Relaxed structures: Ga5AlN6

Biaxial strain was applied to Ga5AlN6 in the (0001) plane. Positive strain is tensile. The atoms and the rest of the lattice relaxed, so that the only stress is the imposed one.

Ga5AlN6 (R3), relaxed in r2SCAN+rVV10 (VASP):
{"group": "R3", "cell": {"a": 5.486, "c": 15.456}, "sites": [["Al", "3a", 0, 0, 0.3337], ["Ga", "3a", 0, 0, 0.6677], ["Ga", "3a", 0, 0, 0.9999], ["Ga", "9b", 0.0005, 0.3352, 0.8336], ["N", "3a", 0, 0, 0.211], ["N", "3a", 0, 0, 0.542], ["N", "3a", 0, 0, 0.8737], ["N", "9b", 0.0088, 0.3411, 0.0404]]}

Ga5AlN6 (R3), -0.8% biaxial strain in the (0001) plane, relaxed in r2SCAN (VASP):
{"group": "R3", "cell": {"a": 5.453, "c": 15.545}, "sites": [["Al", "3a", 0, 0, 0.6664], ["Ga", "3a", 0, 0, 0.0007], ["Ga", "3a", 0, 0, 0.3324], ["Ga", "9b", 0.0021, 0.334, 0.5001], ["N", "3a", 0, 0, 0.1261], ["N", "3a", 0, 0, 0.4576], ["N", "3a", 0, 0, 0.7885], ["N", "9b", 0.0013, 0.3257, 0.6259]]}

Ga5AlN6 (R3), -0.8% biaxial strain in the (0001) plane, relaxed in PBEsol (VASP):
{"group": "R3", "cell": {"a": 5.445, "c": 15.529}, "sites": [["Al", "3a", 0, 0, 0.3336], ["Ga", "3a", 0, 0, 0.6673], ["Ga", "3a", 0, 0, 0.9995], ["Ga", "9b", 0.0007, 0.3351, 0.8332], ["N", "3a", 0, 0, 0.2111], ["N", "3a", 0, 0, 0.5422], ["N", "3a", 0, 0, 0.8741], ["N", "9b", 0.0075, 0.3398, 0.0409]]}

Ga5AlN6 (R3), -0.8% biaxial strain in the (0001) plane, relaxed in r2SCAN+rVV10 (VASP):
{"group": "R3", "cell": {"a": 5.442, "c": 15.515}, "sites": [["Al", "3a", 0, 0, 0.3335], ["Ga", "3a", 0, 0, 0.6674], ["Ga", "3a", 0, 0, 0.9995], ["Ga", "9b", 0.0006, 0.3353, 0.8332], ["N", "3a", 0, 0, 0.2114], ["N", "3a", 0, 0, 0.5423], ["N", "3a", 0, 0, 0.874], ["N", "9b", 0.0088, 0.341, 0.0408]]}

Ga5AlN6 (R3), -1.6% biaxial strain in the (0001) plane, relaxed in r2SCAN (VASP):
{"group": "R3", "cell": {"a": 5.409, "c": 15.604}, "sites": [["Al", "3a", 0, 0, 0.6666], ["Ga", "3a", 0, 0, 0.001], ["Ga", "3a", 0, 0, 0.3328], ["Ga", "9b", 0.0022, 0.3341, 0.5005], ["N", "3a", 0, 0, 0.1258], ["N", "3a", 0, 0, 0.4573], ["N", "3a", 0, 0, 0.7881], ["N", "9b", 0.0013, 0.3257, 0.6256]]}

Ga5AlN6 (R3), -1.6% biaxial strain in the (0001) plane, relaxed in PBEsol (VASP):
{"group": "R3", "cell": {"a": 5.401, "c": 15.59}, "sites": [["Al", "3a", 0, 0, 0.6667], ["Ga", "3a", 0, 0, 0.0009], ["Ga", "3a", 0, 0, 0.3331], ["Ga", "9b", 0.0019, 0.3341, 0.5005], ["N", "3a", 0, 0, 0.1256], ["N", "3a", 0, 0, 0.4575], ["N", "3a", 0, 0, 0.7885], ["N", "9b", 0.001, 0.3269, 0.6254]]}

Ga5AlN6 (R3), -1.6% biaxial strain in the (0001) plane, relaxed in r2SCAN+rVV10 (VASP):
{"group": "R3", "cell": {"a": 5.398, "c": 15.574}, "sites": [["Al", "3a", 0, 0, 0.6668], ["Ga", "3a", 0, 0, 0.0009], ["Ga", "3a", 0, 0, 0.3329], ["Ga", "9b", 0.0021, 0.334, 0.5005], ["N", "3a", 0, 0, 0.1257], ["N", "3a", 0, 0, 0.4573], ["N", "3a", 0, 0, 0.7882], ["N", "9b", 0.0012, 0.3257, 0.6256]]}

Ga5AlN6 (R3), -2.4% biaxial strain in the (0001) plane, relaxed in r2SCAN (VASP):
{"group": "R3", "cell": {"a": 5.365, "c": 15.663}, "sites": [["Al", "3a", 0, 0, 0.3331], ["Ga", "3a", 0, 0, 0.6668], ["Ga", "3a", 0, 0, 0.9986], ["Ga", "9b", 0.0009, 0.3357, 0.8325], ["N", "3a", 0, 0, 0.2123], ["N", "3a", 0, 0, 0.543], ["N", "3a", 0, 0, 0.8745], ["N", "9b", 0.0088, 0.3408, 0.0414]]}

Ga5AlN6 (R3), -2.4% biaxial strain in the (0001) plane, relaxed in PBEsol (VASP):
{"group": "R3", "cell": {"a": 5.357, "c": 15.651}, "sites": [["Al", "3a", 0, 0, 0.3331], ["Ga", "3a", 0, 0, 0.6665], ["Ga", "3a", 0, 0, 0.9987], ["Ga", "9b", 0.0009, 0.3354, 0.8324], ["N", "3a", 0, 0, 0.2119], ["N", "3a", 0, 0, 0.5429], ["N", "3a", 0, 0, 0.8747], ["N", "9b", 0.0075, 0.3398, 0.0416]]}

Ga5AlN6 (R3), -2.4% biaxial strain in the (0001) plane, relaxed in r2SCAN+rVV10 (VASP):
{"group": "R3", "cell": {"a": 5.354, "c": 15.636}, "sites": [["Al", "3a", 0, 0, 0.333], ["Ga", "3a", 0, 0, 0.6667], ["Ga", "3a", 0, 0, 0.9986], ["Ga", "9b", 0.0008, 0.3355, 0.8325], ["N", "3a", 0, 0, 0.2123], ["N", "3a", 0, 0, 0.543], ["N", "3a", 0, 0, 0.8746], ["N", "9b", 0.0088, 0.3409, 0.0415]]}

Ga5AlN6 (R3), -2.4% biaxial strain in the (0001) plane, other dimensions held, relaxed in r2SCAN (VASP):
{"group": "R3", "cell": {"a": 5.365, "c": 15.485}, "sites": [["Al", "3a", 0, 0, 0.3333], ["Ga", "3a", 0, 0, 0.6672], ["Ga", "3a", 0, 0, 0.9988], ["Ga", "9b", 0.0009, 0.3358, 0.8328], ["N", "3a", 0, 0, 0.212], ["N", "3a", 0, 0, 0.5428], ["N", "3a", 0, 0, 0.8742], ["N", "9b", 0.0089, 0.3408, 0.0411]]}

Ga5AlN6 (R3), -2.4% biaxial strain in the (0001) plane, other dimensions held, relaxed in PBEsol (VASP):
{"group": "R3", "cell": {"a": 5.357, "c": 15.468}, "sites": [["Al", "3a", 0, 0, 0.3333], ["Ga", "3a", 0, 0, 0.6669], ["Ga", "3a", 0, 0, 0.9989], ["Ga", "9b", 0.0009, 0.3354, 0.8327], ["N", "3a", 0, 0, 0.2116], ["N", "3a", 0, 0, 0.5426], ["N", "3a", 0, 0, 0.8744], ["N", "9b", 0.0075, 0.3398, 0.0413]]}

Ga5AlN6 (R3), -2.4% biaxial strain in the (0001) plane, other dimensions held, relaxed in r2SCAN+rVV10 (VASP):
{"group": "R3", "cell": {"a": 5.354, "c": 15.456}, "sites": [["Al", "3a", 0, 0, 0.3332], ["Ga", "3a", 0, 0, 0.667], ["Ga", "3a", 0, 0, 0.9989], ["Ga", "9b", 0.0008, 0.3355, 0.8328], ["N", "3a", 0, 0, 0.2119], ["N", "3a", 0, 0, 0.5428], ["N", "3a", 0, 0, 0.8743], ["N", "9b", 0.0088, 0.3409, 0.0412]]}
